Relaxed structures: RbKPtTe2

In RbKPtTe2, a fraction x of the Rb atoms was replaced by Cs. Every composition used one cell of 10 atoms with 2 of these sites, and the atoms and the lattice relaxed.

RbKPtTe2 (Imm2), relaxed in HSE06 (our DFT code):
{"group": "Imm2", "cell": {"a": 4.005, "b": 8.088, "c": 10.616}, "sites": [["K", "2a", 0, 0, 0.5912], ["Pt", "2b", 0, 0.5, 0.798], ["Rb", "2a", 0, 0, 0.9978], ["Te", "4d", 0, 0.2143, 0.2977]]}

RbKPtTe2 (Imm2), relaxed in PBEsol (our DFT code):
{"group": "Imm2", "cell": {"a": 3.987, "b": 7.897, "c": 10.487}, "sites": [["K", "2a", 0, 0, 0.5893], ["Pt", "2b", 0, 0.5, 0.7979], ["Rb", "2a", 0, 0, 0.9998], ["Te", "4d", 0, 0.2189, 0.2977]]}

RbKPtTe2 (Imm2), relaxed in SOGGA11 (VASP):
{"group": "Imm2", "cell": {"a": 4.084, "b": 8.77, "c": 11.2}, "sites": [["K", "2a", 0, 0, 0.578], ["Pt", "2b", 0, 0.5, 0.7994], ["Rb", "2a", 0, 0, 0.0088], ["Te", "4d", 0, 0.1963, 0.2981]]}

RbKPtTe2 (Imm2), relaxed in HISS (our DFT code):
{"group": "Imm2", "cell": {"a": 3.989, "b": 8.084, "c": 10.577}, "sites": [["K", "2a", 0, 0, 0.5927], ["Pt", "2b", 0, 0.5, 0.7978], ["Rb", "2a", 0, 0, 0.9967], ["Te", "4d", 0, 0.214, 0.2976]]}

RbKPtTe2 (Imm2), relaxed in AM05 (SIESTA):
{"group": "Imm2", "cell": {"a": 4.016, "b": 7.977, "c": 10.576}, "sites": [["K", "2a", 0, 0, 0.4146], ["Pt", "2b", 0, 0.5, 0.2017], ["Rb", "2a", 0, 0, 0.9968], ["Te", "4d", 0, 0.2206, 0.7023]]}

CsRbK2Pt2Te4 (C2), relaxed in PBEsol (our DFT code):
{"group": "C2", "cell": {"a": 8.936, "b": 10.607, "c": 7.996, "beta": 116.66}, "sites": [["Cs", "2a", 0, 0.9963, 0], ["K", "2a", 0, 0.5912, 0], ["K", "2b", 0, 0.587, 0.5], ["Pt", "4c", 0.0048, 0.2984, 0.7523], ["Rb", "2b", 0, 0.9993, 0.5], ["Te", "4c", 0.2157, 0.295, 0.6034], ["Te", "4c", 0.2158, 0.3021, 0.113]]}

CsRbK2Pt2Te4 (C2), relaxed in r2SCAN (our DFT code):
{"group": "C2", "cell": {"a": 9.12, "b": 10.704, "c": 8.031, "beta": 116.22}, "sites": [["Cs", "2a", 0, 0.9963, 0], ["K", "2a", 0, 0.5922, 0], ["K", "2b", 0, 0.5867, 0.5], ["Pt", "4c", 0.0039, 0.2988, 0.7518], ["Rb", "2b", 0, 0.9977, 0.5], ["Te", "4c", 0.2132, 0.303, 0.1112], ["Te", "4c", 0.2132, 0.2941, 0.6027]]}

CsRbK2Pt2Te4 (C2), relaxed in SOGGA11 (VASP):
{"group": "C2", "cell": {"a": 9.829, "b": 11.356, "c": 8.198, "beta": 114.63}, "sites": [["Cs", "2a", 0, 0.0093, 0], ["K", "2a", 0, 0.5769, 0], ["K", "2b", 0, 0.5726, 0.5], ["Pt", "4c", 0.0021, 0.3009, 0.7509], ["Rb", "2b", 0, 0.0089, 0.5], ["Te", "4c", 0.1922, 0.2955, 0.5935], ["Te", "4c", 0.1923, 0.3021, 0.0986]]}

CsRbK2Pt2Te4 (C2), relaxed in HISS (our DFT code):
{"group": "C2", "cell": {"a": 9.107, "b": 10.719, "c": 7.999, "beta": 116.15}, "sites": [["Cs", "2a", 0, 0.9944, 0], ["K", "2a", 0, 0.5943, 0], ["K", "2b", 0, 0.5901, 0.5], ["Pt", "4c", 0.0033, 0.2985, 0.7516], ["Rb", "2b", 0, 0.9957, 0.5], ["Te", "4c", 0.211, 0.2944, 0.6022], ["Te", "4c", 0.2111, 0.3023, 0.1096]]}

CsRbK2Pt2Te4 (C2), relaxed in AM05 (SIESTA):
{"group": "C2", "cell": {"a": 9.026, "b": 10.702, "c": 8.053, "beta": 116.6}, "sites": [["Cs", "2a", 0, 0.0006, 0], ["K", "2a", 0, 0.5868, 0], ["K", "2b", 0, 0.5823, 0.5], ["Pt", "4c", 0.0042, 0.2991, 0.7521], ["Rb", "2b", 0, 0.0025, 0.5], ["Te", "4c", 0.2173, 0.2948, 0.6049], ["Te", "4c", 0.2175, 0.3024, 0.1134]]}

CsKPtTe2 (Imm2), relaxed in HSE06 (our DFT code):
{"group": "Imm2", "cell": {"a": 4.028, "b": 8.287, "c": 10.897}, "sites": [["Cs", "2a", 0, 0, 0.9945], ["K", "2a", 0, 0, 0.5893], ["Pt", "2b", 0, 0.5, 0.7998], ["Te", "4d", 0, 0.2081, 0.2994]]}

CsKPtTe2 (Imm2), relaxed in PBEsol (our DFT code):
{"group": "Imm2", "cell": {"a": 4.008, "b": 8.08, "c": 10.735}, "sites": [["Cs", "2a", 0, 0, 0.9961], ["K", "2a", 0, 0, 0.5884], ["Pt", "2b", 0, 0.5, 0.7991], ["Te", "4d", 0, 0.2128, 0.2994]]}

CsKPtTe2 (Imm2), relaxed in r2SCAN (our DFT code):
{"group": "Imm2", "cell": {"a": 4.027, "b": 8.291, "c": 10.858}, "sites": [["Cs", "2a", 0, 0, 0.9955], ["K", "2a", 0, 0, 0.5882], ["Pt", "2b", 0, 0.5, 0.7997], ["Te", "4d", 0, 0.21, 0.2995]]}

CsKPtTe2 (Imm2), relaxed in HISS (our DFT code):
{"group": "Imm2", "cell": {"a": 4.01, "b": 8.271, "c": 10.859}, "sites": [["Cs", "2a", 0, 0, 0.9936], ["K", "2a", 0, 0, 0.5913], ["Pt", "2b", 0, 0.5, 0.7992], ["Te", "4d", 0, 0.2082, 0.2991]]}
